Relaxed structures: Cu2HgSiS2TeSe

Biaxial strain was applied to Cu2HgSiS2TeSe in the (001) plane. Positive strain is tensile. Indices refer to the conventional cell of the ordered crystal (P1). The atoms and the rest of the lattice relaxed, so that the only stress is the imposed one.

Cu2HgSiS2TeSe (P1), relaxed in PBEsol (VASP):
8
Lattice="0.0239 -5.661 0.0007 5.6759 -0.0012 -0.0016 2.7042 -2.7595 5.3732" pbc="T T T"
Hg 0.057 -2.843 0.007
Si 2.809 -5.497 0.072
S 4.08 -4.352 1.404
Se 1.557 -1.192 1.499
Cu 5.404 -5.74 2.635
Cu 3.036 -2.763 2.635
Te 6.829 -4.002 3.842
S 4.312 -7.144 4.023

Cu2HgSiS2TeSe (P1), -1.5% biaxial strain in the (001) plane, relaxed in HSE06 (VASP):
8
Lattice="0.0327 -5.6315 0.0051 5.6398 -0.0101 0.0035 2.6963 -2.7536 5.5641" pbc="T T T"
Si 2.805 -5.484 0.08
S 4.056 -4.351 1.405
Se 1.564 -1.185 1.503
Cu 5.373 -5.727 2.738
Cu 3.029 -2.746 2.73
Te 6.786 -3.988 4.023
S 4.309 -7.128 4.248
Hg 2.748 -5.56 5.565

Cu2HgSiS2TeSe (P1), -1.5% biaxial strain in the (001) plane, relaxed in PBEsol (VASP):
8
Lattice="0.0239 -5.5766 0.0023 5.5895 -0.0014 -0.0026 2.6622 -2.7201 5.4835" pbc="T T T"
Hg 0.046 -2.799 0.018
Si 2.769 -5.417 0.068
S 4.023 -4.287 1.429
Se 1.532 -1.178 1.521
Cu 5.314 -5.665 2.687
Cu 3.001 -2.715 2.687
Te 6.727 -3.944 3.923
S 4.243 -7.033 4.119

Cu2HgSiS2TeSe (P1), -1.5% biaxial strain in the (001) plane, relaxed in r2SCAN (VASP):
8
Lattice="0.0248 -5.6308 0.0019 5.6386 -0.0021 -0.0002 2.6882 -2.7464 5.5074" pbc="T T T"
Hg 0.054 -2.821 0.001
Si 2.794 -5.475 0.076
S 4.042 -4.341 1.419
Se 1.553 -1.178 1.511
Cu 5.362 -5.707 2.708
Cu 3.021 -2.743 2.7
Te 6.783 -3.978 3.961
S 4.3 -7.12 4.154

Cu2HgSiS2TeSe (P1), -3% biaxial strain in the (001) plane, relaxed in HSE06 (VASP):
8
Lattice="0.0322 -5.5457 0.0062 5.5539 -0.0099 0.0025 2.6545 -2.7129 5.6661" pbc="T T T"
Hg 0.04 -2.761 0.015
Si 2.764 -5.402 0.075
S 4 -4.284 1.425
Se 1.539 -1.17 1.522
Cu 5.282 -5.651 2.786
Cu 2.996 -2.698 2.779
Te 6.686 -3.929 4.096
S 4.238 -7.013 4.336

Cu2HgSiS2TeSe (P1), -3% biaxial strain in the (001) plane, relaxed in PBEsol (VASP):
8
Lattice="0.0235 -5.4917 0.0042 5.5043 -0.0014 -0.0035 2.6207 -2.6806 5.5922" pbc="T T T"
Hg 0.032 -2.75 0.029
Si 2.728 -5.337 0.065
S 3.967 -4.224 1.453
Se 1.51 -1.166 1.543
Cu 5.225 -5.593 2.74
Cu 2.972 -2.667 2.739
Te 6.626 -3.883 3.998
S 4.172 -6.921 4.216

Cu2HgSiS2TeSe (P1), -3% biaxial strain in the (001) plane, relaxed in r2SCAN (VASP):
8
Lattice="0.0244 -5.5451 0.0048 5.5527 -0.0021 -0.0005 2.6472 -2.7075 5.6135" pbc="T T T"
Hg 0.04 -2.774 0.016
Si 2.754 -5.394 0.073
S 3.988 -4.276 1.442
Se 1.529 -1.164 1.532
Cu 2.989 -2.694 2.749
Cu 5.272 -5.634 2.762
Te 6.684 -3.919 4.037
S 4.229 -7.008 4.249

Cu2HgSiS2TeSe (P1), -4.5% biaxial strain in the (001) plane, relaxed in HSE06 (VASP):
8
Lattice="0.0317 -5.46 0.0076 5.468 -0.0098 0.0021 2.6132 -2.6729 5.7694" pbc="T T T"
Hg 0.029 -2.716 0.027
Si 2.723 -5.322 0.071
S 3.943 -4.218 1.446
Se 1.515 -1.156 1.543
Cu 5.19 -5.575 2.836
Cu 2.966 -2.648 2.83
Te 6.585 -3.87 4.169
S 4.168 -6.9 4.428

Cu2HgSiS2TeSe (P1), -4.5% biaxial strain in the (001) plane, relaxed in PBEsol (VASP):
8
Lattice="0.0231 -5.4068 0.006 5.4192 -0.0014 -0.0041 2.5794 -2.6413 5.7003" pbc="T T T"
Hg 5.437 -2.702 0.035
Si 2.688 -5.259 0.062
S 3.911 -4.162 1.475
Se 1.487 -1.152 1.566
Cu 5.131 -5.522 2.795
Cu 2.947 -2.617 2.791
Te 6.526 -3.823 4.071
S 4.101 -6.809 4.316

Cu2HgSiS2TeSe (P1), -4.5% biaxial strain in the (001) plane, relaxed in r2SCAN (VASP):
8
Lattice="0.024 -5.4593 0.0071 5.4669 -0.0021 -0.0004 2.6063 -2.6684 5.7211" pbc="T T T"
Hg 0.028 -2.726 0.03
Si 2.714 -5.314 0.069
S 3.932 -4.211 1.465
Se 1.507 -1.151 1.553
Cu 5.177 -5.561 2.815
Cu 2.959 -2.643 2.802
Te 6.585 -3.863 4.112
S 4.158 -6.895 4.347

Cu2HgSiS2TeSe (P1), -4.5% biaxial strain in the (001) plane, other dimensions held, relaxed in HSE06 (VASP):
8
Lattice="0.0317 -5.46 0.0014 5.468 -0.0098 0.0009 2.6117 -2.6664 5.4649" pbc="T T T"
Hg 5.493 -2.69 0.029
Si 2.719 -5.309 0.062
S 3.963 -4.22 1.383
Se 1.533 -1.156 1.503
Cu 5.199 -5.607 2.672
Cu 2.978 -2.673 2.677
Te 6.56 -3.857 3.903
S 4.136 -6.883 4.177

Cu2HgSiS2TeSe (P1), -4.5% biaxial strain in the (001) plane, other dimensions held, relaxed in PBEsol (VASP):
8
Lattice="0.0231 -5.4068 -0.0001 5.4192 -0.0014 -0.0023 2.5812 -2.635 5.3713" pbc="T T T"
Hg 5.425 -2.621 0.044
Si 2.684 -5.236 0.051
S 3.952 -4.172 1.388
Se 1.533 -1.154 1.521
Cu 5.14 -5.579 2.613
Cu 2.968 -2.666 2.637
Te 6.48 -3.811 3.78
S 4.051 -6.788 4.071

Cu2HgSiS2TeSe (P1), -4.5% biaxial strain in the (001) plane, other dimensions held, relaxed in r2SCAN (VASP):
8
Lattice="0.024 -5.4593 -0.0002 5.4669 -0.0021 -0.0002 2.6063 -2.6608 5.3995" pbc="T T T"
Hg 0.029 -2.701 0.032
Si 2.71 -5.302 0.059
S 3.946 -4.21 1.394
Se 1.523 -1.15 1.501
Cu 5.193 -5.583 2.637
Cu 2.963 -2.665 2.644
Te 6.563 -3.852 3.846
S 4.132 -6.877 4.084
